Relaxed structures: Sc3GaAl2N6

One point defect at a time was put into Sc3GaAl2N6: N vacancy (site 6 of 6); Sc-on-Al antisite (site 2 of 2). The perfect cell has 24 atoms. Its lattice was held, and the atoms relaxed.

Sc3GaAl2N6 (Pm), relaxed in r2SCAN (our DFT code):
{"group": "Pm", "cell": {"a": 5.287, "b": 3.053, "c": 7.485, "beta": 90.63}, "sites": [["Al", "1a", 0.3298, 0, 0.337], ["Al", "1b", 0.1673, 0.5, 0.6601], ["Ga", "1b", 0.4959, 0.5, 0.0067], ["N", "1a", 0.0198, 0, 0.5038], ["N", "1a", 0.3304, 0, 0.8275], ["N", "1a", 0.6486, 0, 0.1654], ["N", "1b", 0.1798, 0.5, 0.1766], ["N", "1b", 0.4801, 0.5, 0.4944], ["N", "1b", 0.8468, 0.5, 0.8273], ["Sc", "1a", 0.0092, 0, 0.9979], ["Sc", "1a", 0.6604, 0, 0.6686], ["Sc", "1b", 0.8319, 0.5, 0.3346]]}

Sc3GaAl2N6 (Pm), relaxed in PBEsol (our DFT code):
{"group": "Pm", "cell": {"a": 5.262, "b": 3.046, "c": 7.465, "beta": 90.71}, "sites": [["Al", "1a", 0.3304, 0, 0.3365], ["Al", "1b", 0.1668, 0.5, 0.6611], ["Ga", "1b", 0.4984, 0.5, 0.005], ["N", "1a", 0.018, 0, 0.5037], ["N", "1a", 0.3292, 0, 0.8267], ["N", "1a", 0.6498, 0, 0.1658], ["N", "1b", 0.1787, 0.5, 0.1764], ["N", "1b", 0.4815, 0.5, 0.4947], ["N", "1b", 0.8452, 0.5, 0.8283], ["Sc", "1a", 0.0096, 0, 0.999], ["Sc", "1a", 0.6606, 0, 0.6681], ["Sc", "1b", 0.8319, 0.5, 0.3348]]}

Sc3GaAl2N6 (Pm), relaxed in OFR2 (VASP):
{"group": "Pm", "cell": {"a": 5.278, "b": 3.054, "c": 7.485, "beta": 90.69}, "sites": [["Al", "1a", 0.167, 0, 0.6607], ["Al", "1b", 0.3303, 0.5, 0.3366], ["Ga", "1a", 0.4979, 0, 0.0056], ["N", "1a", 0.1796, 0, 0.1766], ["N", "1a", 0.4806, 0, 0.4944], ["N", "1a", 0.8454, 0, 0.8281], ["N", "1b", 0.0189, 0.5, 0.5039], ["N", "1b", 0.3294, 0.5, 0.8268], ["N", "1b", 0.6491, 0.5, 0.1656], ["Sc", "1a", 0.8319, 0, 0.3348], ["Sc", "1b", 0.0096, 0.5, 0.9987], ["Sc", "1b", 0.6603, 0.5, 0.6682]]}

Sc3GaAl2N6 (Pm), relaxed in r2SCAN+SOC (our DFT code):
{"group": "Pm", "cell": {"a": 5.287, "b": 3.053, "c": 7.485, "beta": 90.63}, "sites": [["Al", "1a", 0.3298, 0, 0.337], ["Al", "1b", 0.1672, 0.5, 0.6601], ["Ga", "1b", 0.4959, 0.5, 0.0067], ["N", "1a", 0.0198, 0, 0.5038], ["N", "1a", 0.3304, 0, 0.8275], ["N", "1a", 0.6486, 0, 0.1654], ["N", "1b", 0.1798, 0.5, 0.1766], ["N", "1b", 0.4801, 0.5, 0.4944], ["N", "1b", 0.8469, 0.5, 0.8273], ["Sc", "1a", 0.0092, 0, 0.9979], ["Sc", "1a", 0.6604, 0, 0.6686], ["Sc", "1b", 0.8319, 0.5, 0.3346]]}

A neutral N vacancy (site 6 of 6) in Sc3GaAl2N6 (Pm), 24-atom cell, relaxed in r2SCAN (our DFT code):
23
Lattice="-5.2872 -3.053 0.029 5.2872 -3.053 -0.029 -0.041 -3.053 7.4847" pbc="T T T"
Ga 2.618 -4.58 0.028
Sc 0.057 -3.023 0.025
Ga -2.532 -4.58 0.052
Sc -5.23 -3.083 0.054
N 3.42 -3.075 1.249
N 0.944 -4.58 1.313
N -1.867 -3.031 1.278
N 0.974 -1.527 1.285
Al 1.754 -6.093 2.492
Sc -0.897 -4.58 2.527
Sc 4.391 -4.58 2.513
Al 1.754 -3.066 2.492
N -2.759 -4.58 3.704
N 2.508 -4.58 3.705
N 0.077 -6.109 3.787
N 0.077 -3.05 3.787
Al -4.336 -4.58 4.885
Sc -1.854 -6.096 5.018
Sc 3.434 -6.116 4.989
Al 0.845 -4.58 4.951
N 1.62 -6.177 6.128
N -3.667 -6.036 6.157
N -0.89 -4.58 6.226

A neutral N vacancy (site 6 of 6) in Sc3GaAl2N6 (Pm), 24-atom cell, relaxed in PBEsol (our DFT code):
23
Lattice="-5.2623 -3.0458 0.0328 5.2623 -3.0458 -0.0328 -0.0463 -3.0458 7.4652" pbc="T T T"
Ga -2.519 -4.569 0.036
Ga 2.613 -4.569 0.013
Sc 0.055 -3.011 0.037
Sc -5.207 -3.08 0.07
N 3.411 -3.064 1.239
N 0.932 -4.569 1.313
N -1.852 -3.027 1.272
N 0.962 -1.523 1.286
Al 1.743 -6.079 2.482
Sc -0.892 -4.569 2.513
Sc 4.363 -4.569 2.505
Al 1.743 -3.058 2.482
N -2.739 -4.569 3.695
N 2.497 -4.569 3.694
N 0.064 -6.098 3.786
N 0.064 -3.039 3.786
Al -4.32 -4.569 4.876
Al 0.831 -4.569 4.948
Sc -1.848 -6.073 4.994
Sc 3.415 -6.11 4.961
N 1.612 -6.162 6.116
N -3.651 -6.021 6.149
N -0.886 -4.569 6.21

A neutral N vacancy (site 6 of 6) in Sc3GaAl2N6 (Pm), 24-atom cell, relaxed in OFR2 (VASP):
23
Lattice="-5.2778 -3.0538 0.032 5.2778 -3.0538 -0.032 -0.0452 -3.0538 7.4846" pbc="T T T"
Ga -2.523 -4.581 0.042
Ga 2.619 -4.581 0.021
Sc 0.057 -3.024 0.03
Sc -5.221 -3.084 0.062
N 3.417 -3.075 1.246
N 0.939 -4.581 1.313
N -1.86 -3.033 1.278
N 0.971 -1.527 1.285
Al 1.748 -6.097 2.491
Sc -0.897 -4.581 2.524
Sc 4.38 -4.581 2.511
Al 1.748 -3.065 2.491
N -2.752 -4.581 3.707
N 2.504 -4.581 3.704
N 0.071 -6.11 3.788
N 0.071 -3.051 3.788
Al -4.341 -4.581 4.893
Sc -1.853 -6.095 5.014
Sc 3.425 -6.12 4.982
Al 0.838 -4.581 4.957
N 1.614 -6.177 6.129
N -3.663 -6.038 6.161
N -0.89 -4.581 6.226

A neutral N vacancy (site 6 of 6) in Sc3GaAl2N6 (Pm), 24-atom cell, relaxed in r2SCAN+SOC (our DFT code):
23
Lattice="-5.2872 -3.0529 0.029 5.2872 -3.0529 -0.029 -0.041 -3.0529 7.4844" pbc="T T T"
Ga 2.619 -4.579 0.028
Sc 0.057 -3.024 0.024
Ga -2.536 -4.579 0.054
Sc -5.23 -3.082 0.053
N 3.422 -3.075 1.25
N 0.944 -4.579 1.312
N -1.865 -3.03 1.279
N 0.977 -1.526 1.283
Al 1.754 -6.093 2.492
Sc -0.896 -4.579 2.527
Sc 4.392 -4.579 2.513
Al 1.754 -3.066 2.492
N -2.758 -4.579 3.704
N 2.509 -4.579 3.705
N 0.077 -6.108 3.785
N 0.077 -3.05 3.785
Al -4.337 -4.579 4.885
Sc -1.854 -6.096 5.018
Sc 3.433 -6.116 4.989
Al 0.845 -4.579 4.951
N 1.618 -6.176 6.127
N -3.669 -6.035 6.156
N -0.891 -4.579 6.226

A neutral Sc-on-Al antisite (site 2 of 2) in Sc3GaAl2N6 (Pm), 24-atom cell, relaxed in r2SCAN (our DFT code):
24
Lattice="-5.2872 -3.053 0.029 5.2872 -3.053 -0.029 -0.041 -3.053 7.4847" pbc="T T T"
Ga 2.633 -4.58 -0.012
Sc 0.044 -3.07 0.014
Sc -5.243 -3.036 0.043
Ga -2.657 -4.58 0.081
N -1.87 -3.066 1.243
N 3.418 -3.04 1.214
N 0.934 -4.58 1.341
N 0.952 -1.527 1.302
Sc 4.369 -4.58 2.443
Al 1.73 -6.109 2.495
Sc -0.92 -4.58 2.503
Al 1.73 -3.05 2.495
N 0.046 -6.148 3.731
N -2.781 -4.58 3.715
N 2.581 -4.58 3.654
N 0.046 -3.011 3.731
Al -4.436 -4.58 4.947
Sc -1.803 -6.107 5.004
Sc 3.484 -6.105 4.975
Sc 0.877 -4.58 4.992
N -0.844 -7.633 6.198
N 1.74 -6.171 6.228
N -3.547 -6.041 6.257
N -0.893 -4.58 6.255

A neutral Sc-on-Al antisite (site 2 of 2) in Sc3GaAl2N6 (Pm), 24-atom cell, relaxed in PBEsol (our DFT code):
24
Lattice="-5.2623 -3.0458 0.0328 5.2623 -3.0458 -0.0328 -0.0463 -3.0458 7.4652" pbc="T T T"
Sc 0.046 -3.062 0.018
Ga -2.634 -4.569 0.067
Sc -5.216 -3.03 0.051
N -1.856 -3.057 1.243
N 3.406 -3.034 1.21
N 0.922 -4.569 1.336
N 0.939 -1.523 1.297
Sc 4.345 -4.569 2.432
Al 1.719 -6.095 2.489
Sc -0.919 -4.569 2.498
Al 1.719 -3.043 2.489
N 2.57 -4.569 3.65
N 0.034 -6.129 3.722
N -2.766 -4.569 3.709
N 0.034 -3.008 3.722
Al -4.421 -4.569 4.946
Sc -1.796 -6.092 4.988
Sc 3.466 -6.091 4.955
Sc 0.867 -4.569 4.982
N -0.85 -7.615 6.188
N 1.724 -6.156 6.204
N -3.538 -6.027 6.237
N -0.885 -4.569 6.236
Ga 2.581 -7.615 7.447

A neutral Sc-on-Al antisite (site 2 of 2) in Sc3GaAl2N6 (Pm), 24-atom cell, relaxed in OFR2 (VASP):
24
Lattice="-5.2778 -3.0538 0.032 5.2778 -3.0538 -0.032 -0.0452 -3.0538 7.4846" pbc="T T T"
Sc 0.046 -3.07 0.018
Sc -5.232 -3.037 0.05
Ga -2.645 -4.581 0.072
N -1.866 -3.065 1.244
N 3.412 -3.042 1.212
N 0.93 -4.581 1.342
N 0.947 -1.527 1.302
Sc 4.359 -4.581 2.439
Al 1.725 -6.11 2.495
Sc -0.922 -4.581 2.504
Al 1.725 -3.051 2.495
N 0.039 -6.147 3.731
N -2.777 -4.581 3.717
N 2.576 -4.581 3.656
N 0.039 -3.014 3.731
Sc -1.801 -6.108 5.002
Sc 3.476 -6.107 4.97
Al -4.433 -4.581 4.954
Sc 0.871 -4.581 4.994
N -0.85 -7.635 6.202
N 1.732 -6.174 6.223
N -3.546 -6.041 6.255
N -0.891 -4.581 6.255
Ga 2.588 -7.635 7.467

A neutral Sc-on-Al antisite (site 2 of 2) in Sc3GaAl2N6 (Pm), 24-atom cell, relaxed in r2SCAN+SOC (our DFT code):
24
Lattice="-5.2872 -3.0529 0.029 5.2872 -3.0529 -0.029 -0.041 -3.0529 7.4844" pbc="T T T"
Ga 2.634 -4.579 -0.012
Sc 0.044 -3.07 0.014
Sc -5.243 -3.036 0.043
Ga -2.658 -4.579 0.081
N -1.87 -3.065 1.243
N 3.418 -3.04 1.214
N 0.934 -4.579 1.341
N 0.951 -1.526 1.302
Sc 4.369 -4.579 2.442
Al 1.73 -6.109 2.495
Sc -0.92 -4.579 2.503
Al 1.73 -3.05 2.495
N 0.046 -6.148 3.731
N -2.781 -4.579 3.715
N 2.581 -4.579 3.654
N 0.046 -3.011 3.731
Al -4.437 -4.579 4.947
Sc -1.803 -6.107 5.004
Sc 3.484 -6.105 4.975
Sc 0.877 -4.579 4.991
N -0.843 -7.632 6.197
N 1.741 -6.17 6.228
N -3.547 -6.041 6.257
N -0.893 -4.579 6.255
